Crystal record: Na5LiC6 (Imm2)

Na5LiC6 was modelled from LiC (Immm) by replacing 83.3% of the Li by Na in an ordered pattern.

r2SCAN: meta-GGA DFT, gave the structure
PBEsol: plane-wave DFT, relaxed for itself

Computing times, on virtual CPUs of a shared Intel Xeon (Granite Rapids) server
Method | k-points | One run
r2SCAN | 5×5×5 | 1.7 min on 1 CPU
PBEsol | 5×5×5 | 66 s on 1 CPU
One run is the wall time to compute the 12-atom cell from scratch, at fixed geometry with those k-points, plus any analysis of its bands, orbitals and charges, which differs between methods.

The formation energy's elemental references include diamond-cubic C.

Orthorhombic, Imm2 (No. 44), with a = 5.322 Å, b = 12.154 Å, c = 6.192 Å
Na 4d (0, 0.1683, 0.748), 2b (1/2, 0, 0.239), 4d (0, 0.1650, 0.257)
Li 2b (0, 1/2, 0.252)
C 8e (0.118, 0.3388, 0.009), 4c (0.118, 0, 0.982)

Na has 6 C at 2.52 to 2.70 Å; Li has 6 C at 2.48 to 2.55 Å.

At 0 K, r2SCAN finds no imaginary vibration at the zone centre. In r2SCAN it is unstable against its elements.

Property | r2SCAN | PBEsol
Band gap (eV) | 3.76 | 3.31
Formation energy (eV/atom) | 0.050 | 0.275
Volume per atom (Å³) | 16.69 | 16.55
Mean static permittivity | 7.6 | 7.7
Bulk modulus (GPa) | n/a | 32
Harmonic-mean electron mass (m_e) | 0.793 | 0.833
Mean electronic permittivity | 2.59 | 2.74
Shear modulus (GPa) | n/a | 12
Debye temperature from elasticity (K) | n/a | 357

In r2SCAN the gap is nearly direct in this ordered cell; the valence edge is mainly C p and C s; the conduction edge is mainly C p.